MgAlInSe4 (Imma)

This crystal was modelled from MgSc2Se4 (Fd-3m) by replacing Sc by Al, then replacing 50% of the Al by In in an ordered pattern.

Method
Our DFT code relaxed the cell in r2SCAN, with our DFT code's soft PAW datasets, plane waves to 500 eV, Gaussian smearing of 0.02 eV. A copy was also relaxed with the hybrid HSE06 (VASP) and PBEsol (our DFT code).

Computing times, on virtual CPUs of a shared AMD EPYC server
Method | k-points | One run
r2SCAN (our DFT code) | 4×4×4 | 73 s on 1 CPU
PBEsol (our DFT code) | 4×4×4 | 47 s on 1 CPU
r2SCAN+D3(BJ) (our DFT code) | 4×4×4 | 50 s on 1 CPU
DD-RSH-CAM (our DFT code) | 2×2×2 | 80 s on 1 CPU
HSE06 (VASP) | 2×2×2 | not given
One run is the wall time to compute the 14-atom cell from scratch, at fixed geometry with those k-points, plus any analysis of its bands, orbitals and charges, which differs between methods. One run of DD-RSH-CAM (our DFT code) leaves out the run for its permittivity. Semilocal runs correct the energies, forces and stresses of HSE06 (VASP) for a coarse k-mesh, and a single run's time leaves them out.

The HSE06 k-mesh is coarse, which can put its gap about 0.05 eV off.

Structure
data_MgAlInSe4
_symmetry_space_group_name_H-M 'Imma'
_symmetry_Int_Tables_number 74
_cell_length_a 7.736
_cell_length_b 7.865
_cell_length_c 11.094
_cell_angle_alpha 90
_cell_angle_beta 90
_cell_angle_gamma 90
loop_
_atom_site_label
_atom_site_fract_x
_atom_site_fract_y
_atom_site_fract_z
Mg1 0 0.25 0.3741
In1 0 0 0
Al1 0.25 0.25 0.75
Se1 0 0.5273 0.2477
Se2 0.2416 0.75 0.0181

Mg has 4 Se at 2.56 to 2.59 Å; Al has 6 Se at 2.57 to 2.61 Å; In has 6 Se at 2.72 to 2.76 Å.

Properties
Property | r2SCAN | HSE06 | PBEsol
Band gap (eV) | 1.44 | 1.89 | 1.01
Formation energy (eV/atom) | −1.001 | −0.963 | −0.818
Volume per atom (Å³) | 24.11 | 23.97 | 23.84
Mean static permittivity | 12.3 | n/a | n/a
Bulk modulus (GPa) | n/a | n/a | 61
Harmonic-mean electron mass (m_e) | 0.334 | 0.325 | 0.340

In r2SCAN the gap is direct; the valence edge is mainly Se p; the conduction edge is mainly In s and Se p. AK13 in the program VASP disagrees on the harmonic-mean electron mass, giving 0.447 m_e.

Stability
At 0 K, r2SCAN finds no imaginary vibration at the zone centre. Its r2SCAN energy of mixing from MgAl2Se4 and MgIn2Se4 in the Fd-3m structure is +14 meV/atom.